Relaxed structures: Pb4SnZnTe6

One point defect at a time was put into Pb4SnZnTe6: Te vacancy (next to 3 Pb, 2 Sn and 1 Zn); Pb vacancy (site 3 of 4); Sn-on-Pb antisite (site 4 of 4). The perfect cell has 36 atoms. Its lattice was held, and the atoms relaxed.

A neutral Te vacancy (next to 3 Pb, 2 Sn and 1 Zn) in Pb4SnZnTe6 (P1), 36-atom cell, relaxed in PBEsol:
35
Lattice="-2.1825 -4.4794 8.8662 -7.4975 -2.2417 -8.7094 9.6783 -6.7186 -0.158" pbc="T T T"
Te -1.361 -6.682 -7.47
Zn 1.123 -6.443 -6.511
Te -5.375 -4.464 -6.006
Pb -2.067 -4.412 -5.22
Te 1.169 -8.673 -4.92
Te 1.042 -4.58 -4.542
Pb 4.102 -8.966 -3.681
Pb -5.634 -6.757 -3.641
Te -2.473 -6.72 -3.056
Te -2.466 -2.151 -3.094
Pb 0.559 -6.663 -2.15
Pb 0.557 -11.219 -2.061
Pb 0.572 -2.199 -2.129
Te -6.006 -4.446 -1.355
Te 3.637 -6.877 -1.348
Pb 6.761 -6.695 -0.886
Pb -2.847 -8.936 -0.741
Pb -2.911 -4.452 -0.746
Te 0.123 -4.458 -0.082
Te -9.441 -6.713 0.121
Te 0.176 -9.421 0.459
Sn 2.936 -4.542 0.774
Sn 3.12 -9.195 0.928
Sn -6.558 -6.747 0.851
Te 6.625 -8.95 1.33
Te -3.055 -6.722 1.514
Te 2.062 -6.798 2.784
Zn -0.679 -6.679 2.844
Zn -0.659 -2.164 2.796
Pb -4.418 -4.423 3.381
Pb 5.534 -6.706 3.467
Te -1.168 -4.409 4.267
Pb 1.935 -9.033 5.247
Te 5.043 -8.982 5.61
Te 1.536 -6.723 7.394

A neutral Sn-on-Pb antisite (site 4 of 4) in Pb4SnZnTe6 (P1), 36-atom cell, relaxed in PBEsol:
36
Lattice="-2.1825 -4.4794 8.8662 -7.4975 -2.2417 -8.7094 9.6783 -6.7186 -0.158" pbc="T T T"
Te -0.947 -6.716 -7.384
Zn 1.493 -6.717 -6.131
Te -5.44 -4.488 -6
Pb -2.04 -4.473 -5.242
Te 1.032 -8.954 -4.65
Pb 4.094 -8.96 -3.727
Pb -5.59 -6.729 -3.563
Te -2.484 -6.713 -3.068
Te -2.459 -2.197 -3.103
Pb 0.557 -11.199 -2.081
Pb 0.557 -6.722 -2.084
Pb 0.565 -2.245 -2.081
Te 3.669 -6.724 -1.51
Te -6.009 -4.484 -1.353
Pb 6.741 -6.726 -0.839
Pb -2.932 -8.956 -0.694
Pb -2.939 -4.46 -0.707
Te 0.151 -8.961 -0.01
Te 0.147 -4.486 -0.01
Te -9.527 -6.725 0.147
Sn 2.997 -8.97 0.748
Sn 2.989 -4.484 0.743
Sn -6.683 -6.722 0.905
Te 6.512 -8.969 1.34
Te -3.158 -6.697 1.475
Te 2.08 -11.204 2.714
Zn -0.728 -6.722 2.735
Te 2.059 -6.722 2.709
Zn -0.727 -2.229 2.746
Pb 5.453 -6.72 3.476
Sn -4.162 -4.476 3.665
Te -1.151 -8.956 4.211
Te -1.176 -4.478 4.209
Pb 1.912 -8.971 5.143
Te 5.033 -8.998 5.614
Te 1.493 -6.725 7.357
